Ta2Mo3CN4 (P3m1)

This crystal was derived from Ta2Nb3CN4 (P3m1; itself made from NbN by substitution) by replacing Nb by V, then replacing V by Mo.

The geometry is from PBE (VASP, 520 eV cutoff) under symmetry constraints. Values from the machine-learned potential PET-OMat-S follow a separate relaxation.

Computing times, on virtual CPUs of a shared server
Method | k-points | One run
PBE (VASP) | 12×12×2 | 1.7 min on 1 CPU
PET-OMat-S | n/a | under 1 s on 1 CPU
One run is the wall time to compute the 10-atom cell from scratch, at fixed geometry with those k-points, plus any analysis of its bands, orbitals and charges, which differs between methods.

The density of states is a broadened average over interpolated bands, and can be 20% or more from the value at the Fermi level itself. The formation energy's elemental references include diamond-cubic C.

The crystal is trigonal (P3m1). Its primitive cell in extended XYZ format, in Å:
10
Lattice="1.462 0 2.5322 -2.924 0 0 0 -14.2892 0" pbc="T T T"
C -1.462 -14.21 0.844
N -1.462 -11.41 0.844
N -1.462 -8.595 0.844
N -1.462 -5.731 0.844
N -1.462 -2.901 0.844
Mo 0 -12.847 1.688
Mo 0 -10.022 1.688
Mo 0 -4.298 1.688
Ta 0 -7.162 1.688
Ta 0 -1.416 1.688

Property | Method and value
Formation energy (eV/atom) | PBE gives −0.583, PET-OMat-S gives −0.637
Volume per atom (Å³) | PBE gives 10.58, PET-OMat-S gives 10.56
Bulk modulus (GPa) | PET-OMat-S gives 342
Density of states at E_F (states/eV per atom) | PBE gives 0.44

It has no band gap in PBE, and the states at the Fermi level are mainly Mo d.

At 0 K, PET-OMat-S finds no imaginary vibration in a supercell of 40 atoms.